Relaxed structures: Sn2Ge3C

Films of Sn2Ge3C with (11-20) faces were cut to different thicknesses. Each has the bulk's composition, and bare surfaces. Indices refer to the conventional cell of the ordered crystal (P3m1). The in-plane lattice was held at the bulk's, and all atoms relaxed.

The (11-20) surface of Sn2Ge3C (P3m1), 3.9 Å film, relaxed in r2SCAN (VASP):
12
Lattice="9.8856 0 0 0 6.8725 0 0 0 14.974" pbc="T T F"
Sn 5.697 0.991 5.886
Ge 9.047 5.391 6.11
C 2.102 3.329 7.156
Ge 6.866 5.798 7.162
Sn 3.226 1.561 7.323
Ge 0.248 3.548 7.372
Ge 0.248 0.111 7.602
Sn 3.226 4.997 7.651
Ge 6.866 2.362 7.812
C 2.102 6.765 7.817
Ge 9.047 1.955 8.864
Sn 5.697 4.427 9.088

The (11-20) surface of Sn2Ge3C (P3m1), 3.9 Å film, relaxed in PBEsol (GPAW):
12
Lattice="9.8913 0 0 0 6.8395 0 0 0 14.974" pbc="T T F"
Sn 5.664 0.912 5.883
Ge 9.035 5.373 6.101
C 2.122 3.336 7.15
Ge 6.879 5.774 7.242
Sn 3.25 1.582 7.341
Ge 0.251 3.541 7.371
Ge 0.251 0.121 7.603
Sn 3.25 5.002 7.633
Ge 6.879 2.354 7.732
C 2.122 6.756 7.824
Ge 9.035 1.953 8.873
Sn 5.664 4.332 9.091

The (11-20) surface of Sn2Ge3C (P3m1), 5.9 Å film, relaxed in r2SCAN (VASP):
18
Lattice="9.8856 0 0 0 6.8725 0 0 0 16.9479" pbc="T T F"
Sn 5.728 1.362 5.857
Ge 9.453 5.922 6.118
Ge 7.005 5.999 6.691
Sn 2.816 1.294 6.788
Ge 0.146 3.646 7.02
C 1.967 3.196 7.736
Ge 6.459 1.472 8.474
Ge 8.893 1.956 8.474
Sn 6.085 4.252 8.474
Sn 3.303 4.862 8.474
Ge 0.299 6.544 8.474
C 2.287 6.804 8.474
C 1.967 3.196 9.212
Ge 0.146 3.646 9.928
Sn 2.816 1.294 10.16
Ge 7.005 5.999 10.257
Ge 9.453 5.922 10.83
Sn 5.728 1.362 11.091

The (11-20) surface of Sn2Ge3C (P3m1), 5.9 Å film, relaxed in PBEsol (GPAW):
18
Lattice="9.8913 0 0 0 6.8395 0 0 0 16.9479" pbc="T T F"
Sn 5.699 1.39 5.892
Ge 9.432 5.988 6.115
Sn 2.842 1.305 6.828
Ge 6.988 5.975 6.797
Ge 0.125 3.713 7.052
C 1.948 3.188 7.744
Ge 6.511 1.276 8.474
Ge 8.925 1.907 8.474
Sn 6.092 4.06 8.474
Sn 3.347 4.82 8.474
Ge 0.337 6.468 8.474
C 2.323 6.743 8.474
C 1.948 3.188 9.204
Ge 0.125 3.713 9.896
Sn 2.842 1.305 10.12
Ge 6.988 5.975 10.151
Ge 9.432 5.988 10.833
Sn 5.699 1.39 11.056

The (11-20) surface of Sn2Ge3C (P3m1), 7.9 Å film, relaxed in r2SCAN (VASP):
24
Lattice="9.8856 0 0 0 6.8725 0 0 0 18.9219" pbc="T T F"
Sn 5.633 1.313 5.638
Ge 9.443 5.984 6.147
Ge 6.963 6.111 6.652
Ge 0.261 3.679 6.881
Sn 2.958 1.28 6.996
C 2.073 3.251 7.054
Ge 6.677 1.816 8.196
Ge 9.116 2.147 8.442
Sn 5.832 4.397 8.363
Sn 2.962 4.589 8.49
Ge 0.225 6.762 8.461
C 2.228 6.779 8.567
Sn 2.962 1.153 10.432
C 2.228 3.343 10.355
Ge 0.225 3.326 10.461
Ge 9.116 5.583 10.48
Sn 5.832 0.96 10.559
Ge 6.677 5.252 10.726
Sn 2.958 4.716 11.926
C 2.073 6.687 11.868
Ge 0.261 0.243 12.041
Ge 6.963 2.675 12.269
Ge 9.443 2.548 12.775
Sn 5.633 4.749 13.284

The (11-20) surface of Sn2Ge3C (P3m1), 7.9 Å film, relaxed in PBEsol (GPAW):
24
Lattice="9.8913 0 0 0 6.8395 0 0 0 18.9219" pbc="T T F"
Sn 5.568 1.353 5.657
Ge 9.477 6.058 6.142
Ge 6.981 6.175 6.696
Ge 0.234 3.726 6.866
Sn 2.91 1.234 6.973
C 2.028 3.197 7.119
Ge 6.677 1.703 8.226
Sn 5.861 4.322 8.295
Ge 9.131 2.144 8.434
Sn 2.99 4.532 8.509
Ge 0.268 6.72 8.485
C 2.277 6.713 8.589
C 2.277 3.294 10.332
Sn 2.99 1.112 10.413
Ge 0.268 3.3 10.437
Ge 9.131 5.564 10.488
Sn 5.861 0.903 10.626
Ge 6.677 5.122 10.696
C 2.028 6.617 11.803
Sn 2.91 4.654 11.949
Ge 0.234 0.306 12.056
Ge 6.981 2.755 12.226
Ge 9.477 2.639 12.78
Sn 5.568 4.772 13.264
